Hexagonal MgMn6AlGa2As3 from first principles

MgMn6AlGa2As3 was derived from MgMn6Ga3As3 (P-6m2; itself made from MgMn6Sn6 by substitution) by replacing 33.3% of the Ga by Al in an ordered pattern.

Method
The geometry is from PBE (VASP, 500 eV cutoff) under symmetry constraints. Single-point runs followed with LAK (VASP) and LDA (GPAW). Values from the machine-learned potential PET-OMat-S follow a separate relaxation.

Computing times, on virtual CPUs of a shared server
Method | k-points | One run
PBE (VASP) | 7×7×4 | not given
LDA (GPAW) | 7×7×4 | 1.9 min on 6 CPUs
LAK (VASP) | 7×7×4 | not given
PET-OMat-S | n/a | under 1 s on 1 CPU
One run is the wall time to compute the 13-atom cell from scratch, at fixed geometry with those k-points, plus any analysis of its bands, orbitals and charges, which differs between methods.

The density of states is a broadened average over interpolated bands, and can be 20% or more from the value at the Fermi level itself. The formation energy's elemental references include antiferromagnetic fcc Mn. Bulk MgMn6AlGa2As3 was computed with parallel spins. At its relaxed geometry under PBE, one antiparallel start ends about 85 meV per magnetic atom higher, and no other order was tried.

Structure
The crystal is hexagonal, P-6m2 (No. 187), with a = 5.112 Å, c = 8.308 Å. Its sites are Mg 1a (0, 0, 0); Mn 6n (0.5002, 0.0004, 0.248); Al 1c (1/3, 2/3, 0); Ga 1f (2/3, 1/3, 1/2), 1d (1/3, 2/3, 1/2); As 2g (0, 0, 0.324), 1e (2/3, 1/3, 0).

Stability
At 0 K, PET-OMat-S finds no imaginary vibration in a supercell of 52 atoms.

Properties
Property | Method and value
Formation energy (eV/atom) | PBE gives −0.192, PET-OMat-S gives −0.190
Spin moment per atom (μB) | PBE gives 0.96, LAK gives 1.15, LDA gives 0.85
Volume per atom (Å³) | PBE gives 14.46, PET-OMat-S gives 14.34
Bulk modulus (GPa) | PET-OMat-S gives 116
Density of states within 0.4 eV of E_F (states/eV per atom) | PBE gives 0.62, LAK gives 0.48, LDA gives 0.75

It has no band gap in PBE, and the states at the Fermi level are mainly Mn d.